Relaxed structures: LiMoO2

Hydrostatic pressure was applied to LiMoO2. The atoms and the lattice relaxed at each pressure.

LiMoO2 (R-3m), relaxed in vdW-DF3-opt1 (Quantum ESPRESSO):
{"group": "R-3m", "cell": {"a": 2.766, "c": 16.034}, "sites": [["Li", "3a", 0, 0, 0], ["Mo", "3b", 0, 0, 0.5], ["O", "6c", 0, 0, 0.2535]]}

LiMoO2 (R-3m), relaxed in revTPSS (VASP):
{"group": "R-3m", "cell": {"a": 2.774, "c": 16.151}, "sites": [["Li", "3a", 0, 0, 0], ["Mo", "3b", 0, 0, 0.5], ["O", "6c", 0, 0, 0.2538]]}

LiMoO2 (R-3m), relaxed in HSE06 (our DFT code):
{"group": "R-3m", "cell": {"a": 2.751, "c": 16.059}, "sites": [["Li", "3a", 0, 0, 0], ["Mo", "3b", 0, 0, 0.5], ["O", "6c", 0, 0, 0.2526]]}

LiMoO2 (R-3m), relaxed in HSE12s (our DFT code):
{"group": "R-3m", "cell": {"a": 2.74, "c": 15.98}, "sites": [["Li", "3a", 0, 0, 0], ["Mo", "3b", 0, 0, 0.5], ["O", "6c", 0, 0, 0.2525]]}

LiMoO2 (R-3m), relaxed in LDA (SIESTA):
{"group": "R-3m", "cell": {"a": 2.742, "c": 15.853}, "sites": [["Li", "3a", 0, 0, 0], ["Mo", "3b", 0, 0, 0.5], ["O", "6c", 0, 0, 0.2537]]}

LiMoO2 (R-3m), at 2 GPa, relaxed in r2SCAN (our DFT code):
{"group": "R-3m", "cell": {"a": 2.76, "c": 15.988}, "sites": [["Li", "3a", 0, 0, 0], ["Mo", "3b", 0, 0, 0.5], ["O", "6c", 0, 0, 0.2537]]}

LiMoO2 (R-3m), at 2 GPa, relaxed in PBEsol (our DFT code):
{"group": "R-3m", "cell": {"a": 2.749, "c": 15.955}, "sites": [["Li", "3a", 0, 0, 0], ["Mo", "3b", 0, 0, 0.5], ["O", "6c", 0, 0, 0.2535]]}

LiMoO2 (R-3m), at 2 GPa, relaxed in vdW-DF3-opt1 (Quantum ESPRESSO):
{"group": "R-3m", "cell": {"a": 2.758, "c": 15.951}, "sites": [["Li", "3a", 0, 0, 0], ["Mo", "3b", 0, 0, 0.5], ["O", "6c", 0, 0, 0.2539]]}

LiMoO2 (R-3m), at 2 GPa, relaxed in revTPSS (VASP):
{"group": "R-3m", "cell": {"a": 2.766, "c": 16.065}, "sites": [["Li", "3a", 0, 0, 0], ["Mo", "3b", 0, 0, 0.5], ["O", "6c", 0, 0, 0.2542]]}

LiMoO2 (R-3m), at 2 GPa, relaxed in HSE06 (our DFT code):
{"group": "R-3m", "cell": {"a": 2.743, "c": 15.979}, "sites": [["Li", "3a", 0, 0, 0], ["Mo", "3b", 0, 0, 0.5], ["O", "6c", 0, 0, 0.253]]}

LiMoO2 (R-3m), at 2 GPa, relaxed in HSE12s (our DFT code):
{"group": "R-3m", "cell": {"a": 2.732, "c": 15.903}, "sites": [["Li", "3a", 0, 0, 0], ["Mo", "3b", 0, 0, 0.5], ["O", "6c", 0, 0, 0.2529]]}

LiMoO2 (R-3m), at 4 GPa, relaxed in r2SCAN (our DFT code):
{"group": "R-3m", "cell": {"a": 2.752, "c": 15.911}, "sites": [["Li", "3a", 0, 0, 0], ["Mo", "3b", 0, 0, 0.5], ["O", "6c", 0, 0, 0.2541]]}

LiMoO2 (R-3m), at 4 GPa, relaxed in PBEsol (our DFT code):
{"group": "R-3m", "cell": {"a": 2.741, "c": 15.874}, "sites": [["Li", "3a", 0, 0, 0], ["Mo", "3b", 0, 0, 0.5], ["O", "6c", 0, 0, 0.2539]]}

LiMoO2 (R-3m), at 4 GPa, relaxed in vdW-DF3-opt1 (Quantum ESPRESSO):
{"group": "R-3m", "cell": {"a": 2.75, "c": 15.872}, "sites": [["Li", "3a", 0, 0, 0], ["Mo", "3b", 0, 0, 0.5], ["O", "6c", 0, 0, 0.2543]]}

LiMoO2 (R-3m), at 4 GPa, relaxed in revTPSS (VASP):
{"group": "R-3m", "cell": {"a": 2.758, "c": 15.984}, "sites": [["Li", "3a", 0, 0, 0], ["Mo", "3b", 0, 0, 0.5], ["O", "6c", 0, 0, 0.2546]]}

LiMoO2 (R-3m), at 4 GPa, relaxed in HSE06 (our DFT code):
{"group": "R-3m", "cell": {"a": 2.736, "c": 15.903}, "sites": [["Li", "3a", 0, 0, 0], ["Mo", "3b", 0, 0, 0.5], ["O", "6c", 0, 0, 0.2534]]}

LiMoO2 (R-3m), at 4 GPa, relaxed in HSE12s (our DFT code):
{"group": "R-3m", "cell": {"a": 2.725, "c": 15.83}, "sites": [["Li", "3a", 0, 0, 0], ["Mo", "3b", 0, 0, 0.5], ["O", "6c", 0, 0, 0.2533]]}

LiMoO2 (R-3m), at 6 GPa, relaxed in r2SCAN (our DFT code):
{"group": "R-3m", "cell": {"a": 2.745, "c": 15.837}, "sites": [["Li", "3a", 0, 0, 0], ["Mo", "3b", 0, 0, 0.5], ["O", "6c", 0, 0, 0.2544]]}

LiMoO2 (R-3m), at 6 GPa, relaxed in PBEsol (our DFT code):
{"group": "R-3m", "cell": {"a": 2.734, "c": 15.798}, "sites": [["Li", "3a", 0, 0, 0], ["Mo", "3b", 0, 0, 0.5], ["O", "6c", 0, 0, 0.2543]]}

LiMoO2 (R-3m), at 6 GPa, relaxed in vdW-DF3-opt1 (Quantum ESPRESSO):
{"group": "R-3m", "cell": {"a": 2.743, "c": 15.797}, "sites": [["Li", "3a", 0, 0, 0], ["Mo", "3b", 0, 0, 0.5], ["O", "6c", 0, 0, 0.2547]]}

LiMoO2 (R-3m), at 6 GPa, relaxed in revTPSS (VASP):
{"group": "R-3m", "cell": {"a": 2.751, "c": 15.907}, "sites": [["Li", "3a", 0, 0, 0], ["Mo", "3b", 0, 0, 0.5], ["O", "6c", 0, 0, 0.255]]}

LiMoO2 (R-3m), at 6 GPa, relaxed in HSE06 (our DFT code):
{"group": "R-3m", "cell": {"a": 2.728, "c": 15.831}, "sites": [["Li", "3a", 0, 0, 0], ["Mo", "3b", 0, 0, 0.5], ["O", "6c", 0, 0, 0.2537]]}

LiMoO2 (R-3m), at 6 GPa, relaxed in HSE12s (our DFT code):
{"group": "R-3m", "cell": {"a": 2.718, "c": 15.76}, "sites": [["Li", "3a", 0, 0, 0], ["Mo", "3b", 0, 0, 0.5], ["O", "6c", 0, 0, 0.2536]]}

LiMoO2 (R-3m), at 6 GPa, relaxed in LDA (SIESTA):
{"group": "R-3m", "cell": {"a": 2.721, "c": 15.615}, "sites": [["Li", "3a", 0, 0, 0], ["Mo", "3b", 0, 0, 0.5], ["O", "6c", 0, 0, 0.255]]}
